Relaxed structures: InGa2Al3As6

In InGa2Al3As6, one As atom in 24 (site 3 of 4) was replaced by C, Ge or Sn. All runs used one cell of 48 atoms, in which the atoms and the lattice relaxed.

InGa2Al3As6 (R3), relaxed in r2SCAN+D3(BJ)-ATM:
{"group": "R3", "cell": {"a": 6.99, "c": 19.914}, "sites": [["Al", "9b", 0.0046, 0.3372, 0.6666], ["As", "3a", 0, 0, 0.294], ["As", "3a", 0, 0, 0.6308], ["As", "3a", 0, 0, 0.956], ["As", "9b", 0.0198, 0.3365, 0.7899], ["Ga", "3a", 0, 0, 0.1697], ["Ga", "3a", 0, 0, 0.8321], ["In", "3a", 0, 0, 0.5]]}

InGa2Al3As6 (R3), relaxed in HSE06:
{"group": "R3", "cell": {"a": 7.028, "c": 20.003}, "sites": [["Al", "9b", 0.0007, 0.3297, 0.0001], ["As", "3a", 0, 0, 0.0437], ["As", "3a", 0, 0, 0.3693], ["As", "3a", 0, 0, 0.7061], ["As", "9b", 0.003, 0.3521, 0.5433], ["Ga", "3a", 0, 0, 0.1679], ["Ga", "3a", 0, 0, 0.8307], ["In", "3a", 0, 0, 0.5]]}

C substituting for As (site 3 of 4) in InGa2Al3As6 (R3), 1 in 24, relaxed in r2SCAN:
{"group": "R3", "cell": {"a": 13.9, "c": 19.816}, "sites": [["Al", "9b", 0.0017, 0.8295, 0.6673], ["Al", "9b", 0.0025, 0.3346, 0.3352], ["Al", "9b", 0.1368, 0.1361, 0.0078], ["Al", "9b", 0.1653, 0.6675, 0.9977], ["As", "3a", 0, 0, 0.3688], ["As", "3a", 0, 0, 0.7042], ["As", "9b", 0.0005, 0.5018, 0.0441], ["As", "9b", 0.0075, 0.5047, 0.7045], ["As", "9b", 0.0094, 0.8468, 0.2063], ["As", "9b", 0.011, 0.342, 0.2109], ["As", "9b", 0.1573, 0.6681, 0.2101], ["As", "9b", 0.1617, 0.1529, 0.8812], ["As", "9b", 0.1698, 0.8279, 0.7036], ["C", "3a", 0, 0, 0.042], ["Ga", "3a", 0, 0, 0.1452], ["Ga", "3a", 0, 0, 0.8281], ["Ga", "9b", 0.0012, 0.5013, 0.8287], ["Ga", "9b", 0.1675, 0.8317, 0.5022], ["In", "3a", 0, 0, 0.5], ["In", "9b", 0.0025, 0.5022, 0.5016]]}

C substituting for As (site 3 of 4) in InGa2Al3As6 (R3), 1 in 24, relaxed in PBEsol:
{"group": "R3", "cell": {"a": 13.876, "c": 19.767}, "sites": [["Al", "9b", 0.0016, 0.8293, 0.6674], ["Al", "9b", 0.0025, 0.3346, 0.3353], ["Al", "9b", 0.1363, 0.1357, 0.008], ["Al", "9b", 0.1652, 0.6674, 0.9976], ["As", "3a", 0, 0, 0.369], ["As", "3a", 0, 0, 0.7039], ["As", "9b", 0.0007, 0.5019, 0.0445], ["As", "9b", 0.0079, 0.5052, 0.704], ["As", "9b", 0.0095, 0.8473, 0.206], ["As", "9b", 0.0112, 0.3418, 0.2108], ["As", "9b", 0.1574, 0.6684, 0.2099], ["As", "9b", 0.1614, 0.1527, 0.8814], ["As", "9b", 0.1697, 0.8272, 0.7036], ["C", "3a", 0, 0, 0.0425], ["Ga", "3a", 0, 0, 0.1451], ["Ga", "3a", 0, 0, 0.8276], ["Ga", "9b", 0.0014, 0.5015, 0.8282], ["Ga", "9b", 0.1676, 0.8317, 0.5025], ["In", "3a", 0, 0, 0.5003], ["In", "9b", 0.0026, 0.5023, 0.5018]]}

C substituting for As (site 3 of 4) in InGa2Al3As6 (R3), 1 in 24, relaxed in r2SCAN+D3(BJ)-ATM:
{"group": "R3", "cell": {"a": 13.847, "c": 19.744}, "sites": [["Al", "9b", 0.0017, 0.8295, 0.6673], ["Al", "9b", 0.0025, 0.3346, 0.3352], ["Al", "9b", 0.1368, 0.1361, 0.0078], ["Al", "9b", 0.1652, 0.6674, 0.9977], ["As", "3a", 0, 0, 0.3688], ["As", "3a", 0, 0, 0.7041], ["As", "9b", 0.0006, 0.5018, 0.0442], ["As", "9b", 0.0075, 0.5048, 0.7043], ["As", "9b", 0.0096, 0.847, 0.2063], ["As", "9b", 0.0112, 0.342, 0.211], ["As", "9b", 0.1572, 0.6682, 0.2101], ["As", "9b", 0.1617, 0.1528, 0.8813], ["As", "9b", 0.1697, 0.8277, 0.7036], ["C", "3a", 0, 0, 0.0421], ["Ga", "3a", 0, 0, 0.1452], ["Ga", "3a", 0, 0, 0.8279], ["Ga", "9b", 0.0012, 0.5014, 0.8285], ["Ga", "9b", 0.1675, 0.8317, 0.5022], ["In", "3a", 0, 0, 0.5], ["In", "9b", 0.0026, 0.5022, 0.5017]]}

C substituting for As (site 3 of 4) in InGa2Al3As6 (R3), 1 in 24, relaxed in HSE06:
{"group": "R3", "cell": {"a": 13.913, "c": 19.849}, "sites": [["Al", "9b", 0.0017, 0.8294, 0.6671], ["Al", "9b", 0.0025, 0.3347, 0.3351], ["Al", "9b", 0.1365, 0.1358, 0.0078], ["Al", "9b", 0.1654, 0.6675, 0.9976], ["As", "3a", 0, 0, 0.3691], ["As", "3a", 0, 0, 0.704], ["As", "9b", 0.0006, 0.5018, 0.0441], ["As", "9b", 0.0076, 0.5048, 0.7044], ["As", "9b", 0.0091, 0.8466, 0.2064], ["As", "9b", 0.0107, 0.3416, 0.2111], ["As", "9b", 0.1576, 0.6682, 0.2102], ["As", "9b", 0.1614, 0.153, 0.8814], ["As", "9b", 0.1697, 0.8277, 0.7038], ["C", "3a", 0, 0, 0.0422], ["Ga", "3a", 0, 0, 0.1451], ["Ga", "3a", 0, 0, 0.8277], ["Ga", "9b", 0.0013, 0.5014, 0.8286], ["Ga", "9b", 0.1675, 0.8316, 0.5021], ["In", "3a", 0, 0, 0.5], ["In", "9b", 0.0025, 0.5022, 0.5016]]}

Ge substituting for As (site 3 of 4) in InGa2Al3As6 (R3), 1 in 24, relaxed in r2SCAN:
{"group": "R3", "cell": {"a": 14.037, "c": 20.008}, "sites": [["Al", "9b", 0.0014, 0.3334, 0.3337], ["Al", "9b", 0.0026, 0.834, 0.3339], ["Al", "9b", 0.1635, 0.1632, 0.0005], ["Al", "9b", 0.1669, 0.6689, 0.3336], ["As", "3a", 0, 0, 0.3696], ["As", "3a", 0, 0, 0.7066], ["As", "9b", 0.0008, 0.5008, 0.3689], ["As", "9b", 0.0095, 0.3411, 0.21], ["As", "9b", 0.0099, 0.8427, 0.2109], ["As", "9b", 0.1583, 0.6681, 0.2102], ["As", "9b", 0.1659, 0.158, 0.8766], ["As", "9b", 0.1662, 0.3334, 0.3771], ["As", "9b", 0.1665, 0.8323, 0.0398], ["Ga", "3a", 0, 0, 0.1638], ["Ga", "3a", 0, 0, 0.831], ["Ga", "9b", 0.0008, 0.5008, 0.8306], ["Ga", "9b", 0.1667, 0.3337, 0.5009], ["Ge", "3a", 0, 0, 0.043], ["In", "3a", 0, 0, 0.5001], ["In", "9b", 0.1667, 0.8321, 0.8327]]}

Ge substituting for As (site 3 of 4) in InGa2Al3As6 (R3), 1 in 24, relaxed in PBEsol:
{"group": "R3", "cell": {"a": 14.016, "c": 19.963}, "sites": [["Al", "9b", 0.0001, 0.3347, 0.0004], ["Al", "9b", 0.0027, 0.8339, 0.334], ["Al", "9b", 0.1633, 0.1632, 0.0005], ["Al", "9b", 0.1672, 0.6691, 0.3337], ["As", "3a", 0, 0, 0.3696], ["As", "3a", 0, 0, 0.7066], ["As", "9b", 0.0007, 0.5009, 0.3688], ["As", "9b", 0.0094, 0.3409, 0.2099], ["As", "9b", 0.0099, 0.8427, 0.2108], ["As", "9b", 0.1584, 0.6683, 0.2101], ["As", "9b", 0.1658, 0.1581, 0.8765], ["As", "9b", 0.1661, 0.3334, 0.3775], ["As", "9b", 0.1664, 0.8322, 0.0397], ["Ga", "3a", 0, 0, 0.1641], ["Ga", "3a", 0, 0, 0.8308], ["Ga", "9b", 0.0009, 0.5009, 0.8303], ["Ga", "9b", 0.1666, 0.3337, 0.5011], ["Ge", "3a", 0, 0, 0.0432], ["In", "3a", 0, 0, 0.5001], ["In", "9b", 0.1667, 0.8321, 0.8326]]}

Ge substituting for As (site 3 of 4) in InGa2Al3As6 (R3), 1 in 24, relaxed in r2SCAN+D3(BJ)-ATM:
{"group": "R3", "cell": {"a": 13.984, "c": 19.935}, "sites": [["Al", "9b", 0.0013, 0.3334, 0.3337], ["Al", "9b", 0.0026, 0.834, 0.3339], ["Al", "9b", 0.1634, 0.1632, 0.0005], ["Al", "9b", 0.167, 0.6689, 0.3337], ["As", "3a", 0, 0, 0.3696], ["As", "3a", 0, 0, 0.7065], ["As", "9b", 0.0007, 0.5008, 0.3688], ["As", "9b", 0.0095, 0.3412, 0.2101], ["As", "9b", 0.01, 0.8428, 0.2109], ["As", "9b", 0.1582, 0.6682, 0.2102], ["As", "9b", 0.1658, 0.1579, 0.8766], ["As", "9b", 0.1662, 0.3334, 0.3772], ["As", "9b", 0.1665, 0.8323, 0.0397], ["Ga", "3a", 0, 0, 0.1639], ["Ga", "3a", 0, 0, 0.8308], ["Ga", "9b", 0.0008, 0.5008, 0.8304], ["Ga", "9b", 0.1667, 0.3337, 0.5009], ["Ge", "3a", 0, 0, 0.0431], ["In", "3a", 0, 0, 0.5001], ["In", "9b", 0.1667, 0.8321, 0.8327]]}

Ge substituting for As (site 3 of 4) in InGa2Al3As6 (R3), 1 in 24, relaxed in HSE06:
{"group": "R3", "cell": {"a": 14.056, "c": 20.046}, "sites": [["Al", "9b", 0.0013, 0.3334, 0.3336], ["Al", "9b", 0.0024, 0.8338, 0.3339], ["Al", "9b", 0.1636, 0.1633, 0.0003], ["Al", "9b", 0.1669, 0.6688, 0.3336], ["As", "3a", 0, 0, 0.3698], ["As", "3a", 0, 0, 0.7065], ["As", "9b", 0.0007, 0.5008, 0.369], ["As", "9b", 0.009, 0.3407, 0.2101], ["As", "9b", 0.0095, 0.8423, 0.2111], ["As", "9b", 0.1586, 0.6681, 0.2103], ["As", "9b", 0.166, 0.1584, 0.8766], ["As", "9b", 0.1662, 0.3334, 0.3771], ["As", "9b", 0.1665, 0.8324, 0.0398], ["Ga", "3a", 0, 0, 0.164], ["Ga", "3a", 0, 0, 0.831], ["Ga", "9b", 0.0009, 0.5008, 0.8306], ["Ga", "9b", 0.1665, 0.3336, 0.5008], ["Ge", "3a", 0, 0, 0.0431], ["In", "3a", 0, 0, 0.5], ["In", "9b", 0.1667, 0.832, 0.8326]]}

Sn substituting for As (site 3 of 4) in InGa2Al3As6 (R3), 1 in 24, relaxed in r2SCAN:
{"group": "R3", "cell": {"a": 14.086, "c": 20.08}, "sites": [["Al", "9b", 0.0003, 0.3347, 0.9997], ["Al", "9b", 0.0037, 0.8349, 0.3349], ["Al", "9b", 0.1601, 0.6667, 0.6644], ["Al", "9b", 0.168, 0.1646, 0.6669], ["As", "3a", 0, 0, 0.3699], ["As", "3a", 0, 0, 0.7073], ["As", "9b", 0.0036, 0.5019, 0.3685], ["As", "9b", 0.009, 0.3408, 0.2097], ["As", "9b", 0.0099, 0.841, 0.2125], ["As", "9b", 0.1585, 0.668, 0.2103], ["As", "9b", 0.1656, 0.3336, 0.377], ["As", "9b", 0.1673, 0.1597, 0.875], ["As", "9b", 0.168, 0.8311, 0.0404], ["Ga", "3a", 0, 0, 0.171], ["Ga", "3a", 0, 0, 0.8319], ["Ga", "9b", 0.0004, 0.4997, 0.1671], ["Ga", "9b", 0.0005, 0.5006, 0.8313], ["In", "3a", 0, 0, 0.5001], ["In", "9b", 0.1674, 0.8317, 0.832], ["Sn", "3a", 0, 0, 0.0432]]}

Sn substituting for As (site 3 of 4) in InGa2Al3As6 (R3), 1 in 24, relaxed in PBEsol:
{"group": "R3", "cell": {"a": 14.062, "c": 20.032}, "sites": [["Al", "9b", 0.0002, 0.827, 0.9977], ["Al", "9b", 0.0005, 0.3348, 0.9998], ["Al", "9b", 0.0039, 0.8348, 0.335], ["Al", "9b", 0.168, 0.1643, 0.667], ["As", "3a", 0, 0, 0.3698], ["As", "3a", 0, 0, 0.7075], ["As", "9b", 0.0036, 0.5019, 0.3683], ["As", "9b", 0.009, 0.3406, 0.2095], ["As", "9b", 0.0098, 0.8409, 0.2123], ["As", "9b", 0.1586, 0.6682, 0.2102], ["As", "9b", 0.1655, 0.3337, 0.3773], ["As", "9b", 0.1672, 0.1598, 0.8749], ["As", "9b", 0.1679, 0.8311, 0.0404], ["Ga", "3a", 0, 0, 0.1712], ["Ga", "3a", 0, 0, 0.8319], ["Ga", "9b", 0.0004, 0.4997, 0.1673], ["Ga", "9b", 0.0007, 0.5007, 0.831], ["In", "3a", 0, 0, 0.5001], ["In", "9b", 0.1674, 0.8317, 0.8318], ["Sn", "3a", 0, 0, 0.0434]]}

Sn substituting for As (site 3 of 4) in InGa2Al3As6 (R3), 1 in 24, relaxed in r2SCAN+D3(BJ)-ATM:
{"group": "R3", "cell": {"a": 14.029, "c": 20.012}, "sites": [["Al", "9b", 0.0001, 0.8268, 0.9975], ["Al", "9b", 0.0004, 0.3347, 0.9997], ["Al", "9b", 0.0038, 0.8349, 0.335], ["Al", "9b", 0.1681, 0.1646, 0.6669], ["As", "3a", 0, 0, 0.37], ["As", "3a", 0, 0, 0.7073], ["As", "9b", 0.0035, 0.5018, 0.3684], ["As", "9b", 0.0091, 0.3409, 0.2097], ["As", "9b", 0.01, 0.8411, 0.2126], ["As", "9b", 0.1585, 0.6681, 0.2103], ["As", "9b", 0.1656, 0.3337, 0.3771], ["As", "9b", 0.1672, 0.1597, 0.8749], ["As", "9b", 0.1679, 0.8312, 0.0404], ["Ga", "3a", 0, 0, 0.1711], ["Ga", "3a", 0, 0, 0.8317], ["Ga", "9b", 0.0004, 0.4997, 0.1671], ["Ga", "9b", 0.0006, 0.5007, 0.8311], ["In", "3a", 0, 0, 0.5002], ["In", "9b", 0.1675, 0.8317, 0.8319], ["Sn", "3a", 0, 0, 0.0434]]}

Sn substituting for As (site 3 of 4) in InGa2Al3As6 (R3), 1 in 24, relaxed in HSE06:
{"group": "R3", "cell": {"a": 14.1, "c": 20.124}, "sites": [["Al", "9b", 0, 0.8269, 0.9971], ["Al", "9b", 0.0004, 0.3347, 0.9996], ["Al", "9b", 0.0034, 0.8346, 0.335], ["Al", "9b", 0.1681, 0.1648, 0.6668], ["As", "3a", 0, 0, 0.3702], ["As", "3a", 0, 0, 0.7072], ["As", "9b", 0.0032, 0.5016, 0.3685], ["As", "9b", 0.0086, 0.3403, 0.2098], ["As", "9b", 0.0094, 0.8406, 0.2129], ["As", "9b", 0.1589, 0.6681, 0.2104], ["As", "9b", 0.1656, 0.3336, 0.377], ["As", "9b", 0.1674, 0.1602, 0.8748], ["As", "9b", 0.1678, 0.8315, 0.0406], ["Ga", "3a", 0, 0, 0.1712], ["Ga", "3a", 0, 0, 0.8318], ["Ga", "9b", 0.0005, 0.4996, 0.167], ["Ga", "9b", 0.0009, 0.5008, 0.8314], ["In", "3a", 0, 0, 0.5001], ["In", "9b", 0.1676, 0.8316, 0.8318], ["Sn", "3a", 0, 0, 0.0437]]}
